Computed properties of Pb3S2Te (P63mc)

Pb3S2Te was derived from Cd3S2Te (P63mc; itself made from CdS by substitution) by replacing Cd by Pb.

Method
The geometry is from r2SCAN (VASP, 450 eV cutoff) under symmetry constraints. Single-point runs followed with the hybrid HSE06 (VASP).

Computing times, on virtual CPUs of a shared Intel Xeon server
Method | k-points | One run
r2SCAN (VASP) | 6×6×1 | not given
r2SCAN (GPAW) | 6×6×1 | 11 min on 8 CPUs
MGGAC (VASP) | 6×6×1 | not given
ωB97X (VASP) | 3×3×1 | not given
HSE06 (VASP) | 3×3×1 | not given
One run is the wall time to compute the 12-atom cell from scratch, at fixed geometry with those k-points, plus any analysis of its bands, orbitals and charges, which differs between methods.

The cell's proportions changed by 25% as it relaxed. A machine-learned potential finds that this structure, once disturbed, distorts and gains at least 73 meV per atom. Spin-orbit coupling is left out of the properties listed below, though the crystal holds Pb and Te. The formation energy's elemental references include the S8 molecule.

Structure
{"space_group": "P63mc (No. 186)", "abc_angstrom": [5.05, 5.05, 20.354], "angles": [90, 90, 120], "sites": [["S", "2b", 0.3333, 0.6667, 0.1251], ["S", "2b", 0.3333, 0.6667, 0.4858], ["Pb", "2b", 0.6667, 0.3333, 0.1365], ["Pb", "2b", 0.6667, 0.3333, 0.493], ["Pb", "2b", 0.3333, 0.6667, 0.3448], ["Te", "2b", 0.6667, 0.3333, 0.2919]]}

Properties
Band gap (eV): r2SCAN gives 1.52, HSE06 gives 1.79
Formation energy (eV/atom): r2SCAN gives −0.455
Volume per atom (Å³): r2SCAN gives 37.45
Harmonic-mean electron mass (m_e): r2SCAN gives 1.184

In r2SCAN the gap is indirect; the valence edge is mainly Te p, Pb s and S p; the conduction edge is mainly Pb p. ωB97X typically makes a semiconductor's gap 4.2 eV too wide. The hybrid ωB97X in the program VASP disagrees on the band gap, giving 5.31 eV. PBEsol in the program VASP disagrees on the formation energy, giving −0.313 eV/atom.

Stability
The polar vibrations of monochalcogenides of Ge, Sn or Pb are sensitive to the pseudopotential, the basis and, with a narrow gap or none, the k-mesh. Under one functional, two programs can differ on them by tens of cm⁻¹, and even on whether the cell is stable, so a difference between methods needn't come from the functional. At 0 K, r2SCAN finds almost no stiffness against one strain.